Relaxed structures: Np2Pt2In

Films of Np2Pt2In with (100) faces were cut to different thicknesses. Each has the bulk's composition, and bare surfaces. The in-plane lattice was held at the bulk's, and all atoms relaxed.

Np2Pt2In (P4/mbm), spin-polarized, relaxed in PBEsol (VASP):
{"group": "P4/mbm", "cell": {"a": 7.626, "c": 3.64}, "sites": [["In", "2b", 0, 0, 0.5], ["Np", "4g", 0.1678, 0.6678, 0], ["Pt", "4h", 0.1337, 0.3663, 0.5]]}

The (100) surface of Np2Pt2In (P4/mbm), 3.8 Å film, spin-polarized, relaxed in PBEsol (VASP):
5
Lattice="7.6257 0 0 0 3.6401 0 0 0 15.5588" pbc="T T F"
Np 4.842 0 6.715
Pt 2.553 1.82 6.777
In 0 1.82 7.779
Np 2.784 0 8.844
Pt 5.073 1.82 8.782

The (100) surface of Np2Pt2In (P4/mbm), 7.6 Å film, spin-polarized, relaxed in PBEsol (VASP):
10
Lattice="7.6257 0 0 0 3.6401 0 0 0 19.3718" pbc="T T F"
Np 4.963 0 6.65
Pt 2.768 1.82 6.866
In 0.03 1.82 7.674
Pt 4.911 1.82 8.85
Np 2.579 0 9.023
Np 6.392 0 10.349
Pt 1.098 1.82 10.522
In 3.843 1.82 11.698
Pt 6.581 1.82 12.506
Np 1.15 0 12.722

The (100) surface of Np2Pt2In (P4/mbm), 11.4 Å film, spin-polarized, relaxed in PBEsol (VASP):
15
Lattice="7.6257 0 0 0 3.6401 0 0 0 23.1847" pbc="T T F"
Np 4.916 0 6.632
Pt 2.723 1.82 6.881
In 7.623 1.82 7.675
Pt 4.872 1.82 8.821
Np 2.53 0 9.051
Np 6.358 0 10.336
Pt 1.014 1.82 10.544
In 3.813 1.82 11.592
Pt 6.612 1.82 12.64
Np 1.268 0 12.848
Np 5.096 0 14.133
Pt 2.754 1.82 14.364
In 0.003 1.82 15.51
Pt 4.902 1.82 16.304
Np 2.709 0 16.553
